Computed properties of Mg6Se4TeS (Cm)

Mg6Se4TeS was built from Zn3Se2Te (P3m1; itself made from ZnSe by substitution) by replacing Zn by Mg, then replacing 50% of the Te by S in an ordered pattern.

Method
r2SCAN: meta-GGA DFT (VASP), gave the structure
HSE06: hybrid DFT (VASP), at the r2SCAN geometry
PBEsol: plane-wave DFT (VASP), relaxed for itself

Computing times, on virtual CPUs of a shared Intel Xeon server
Method | k-points | One run
r2SCAN (VASP) | 6×6×6 | 4 min on 4 CPUs
PBEsol (VASP) | 6×6×6 | 4.1 min on 1 CPU
SCAN+rVV10 (VASP) | 6×6×6 | 2.8 min on 6 CPUs
SCAN (VASP) | 6×6×6 | 13 min on 1 CPU
HSE12 (VASP) | 4×4×4 | 6 min on 16 CPUs
HSE06 (VASP) | 4×4×4 | 5 min on 16 CPUs
One run is the wall time to compute the 12-atom cell from scratch, at fixed geometry with those k-points, plus any analysis of its bands, orbitals and charges, which differs between methods.

Spin-orbit coupling is left out of the properties listed below, though the crystal holds Te. The formation energy's elemental references include the S8 molecule.

Structure
data_Mg6Se4TeS
_symmetry_space_group_name_H-M 'Cm'
_symmetry_Int_Tables_number 8
_cell_length_a 21.919
_cell_length_b 4.228
_cell_length_c 7.321
_cell_angle_alpha 90
_cell_angle_beta 109.37
_cell_angle_gamma 90
loop_
_atom_site_label
_atom_site_fract_x
_atom_site_fract_y
_atom_site_fract_z
Mg1 0.0044 0 0.0066
Mg2 0.4919 0 0.4893
Mg3 0.8348 0 0.504
Mg4 0.3317 0 0.9976
Mg5 0.17 0 0.4764
Mg6 0.6667 0 0.0246
Se1 0.958 0 0.6307
Se2 0.4575 0 0.1178
Se3 0.2935 0 0.6237
Se4 0.7918 0 0.1303
S1 0.1252 0 0.1226
Te1 0.6245 0 0.6264

Stability
At 0 K, PBEsol finds no imaginary vibration at the zone centre.

Properties
Band gap (eV): r2SCAN gives 2.51, HSE06 gives 2.78, PBEsol gives 1.79
Formation energy (eV/atom): r2SCAN gives −1.413, PBEsol gives −1.166
Volume per atom (Å³): r2SCAN gives 26.67, PBEsol gives 26.58
Mean static permittivity: PBEsol gives 7.4

In r2SCAN the gap is direct in this ordered cell; the valence edge is mainly Te p; the conduction edge is mainly Se s and Mg s.